Trigonal In4BAs4Sb from first principles

In4BAs4Sb was built from Ga4BAs4Sb (R3m; itself made from GaAs by substitution) by replacing Ga by In.

VASP relaxed the cell in r2SCAN, with PBE PAW potentials (B, As, In_d, Sb), a 520 eV cutoff, Gaussian smearing of 0.1 eV. A copy was also relaxed with PBEsol (VASP) and the machine-learned potential PET-MAD-S 1.6.

Computing times, on virtual CPUs of a shared Intel Xeon server
Method | k-points | One run
r2SCAN (VASP) | 10×10×10 | 4.8 min on 16 CPUs
PBEsol (VASP) | 10×10×10 | 3 min on 12 CPUs
v2-sregTM (VASP) | 10×10×10 | 7.8 min on 6 CPUs
HSE06 (VASP) | 5×5×5 | 1.9 h on 16 CPUs
PET-MAD-S 1.6 | n/a | under 1 s on 1 CPU
One run is the wall time to compute the 10-atom cell from scratch, at fixed geometry with those k-points, plus any analysis of its bands, orbitals and charges, which differs between methods.

A machine-learned potential finds that this structure, once disturbed, distorts and gains at least 83 meV per atom. The density of states is a broadened average over interpolated bands, and can be 20% or more from the value at the Fermi level itself.

The crystal is trigonal (R3m). Its primitive cell in extended XYZ format, in Å:
10
Lattice="-4.2245 0 0 2.1122 -3.6585 0 2.1122 1.2195 17.4162" pbc="T T T"
B 2.112 -1.22 13.818
In 0 -2.439 17.027
In 0 0 10.828
In 0 -2.439 7.244
In -2.112 -1.22 3.172
As 0 -2.439 14.395
As 2.112 -1.22 11.76
As 0 0 8.189
As -2.112 -1.22 0.574
Sb 0 -2.439 4.428

Formation energy (eV/atom): r2SCAN gives −0.043, PBEsol gives 0.110, PET-MAD-S 1.6 gives −0.047
Volume per atom (Å³): r2SCAN gives 26.92, PBEsol gives 26.52, PET-MAD-S 1.6 gives 26.68
Bulk modulus (GPa): PET-MAD-S 1.6 gives 56
Density of states at E_F (states/eV per atom): r2SCAN gives 0.06, PBEsol gives 0.07

It has no band gap in r2SCAN.

At 0 K, PET-MAD-S 1.6 finds it unstable, with imaginary vibration in a supercell of 40 atoms (down to 90i cm⁻¹).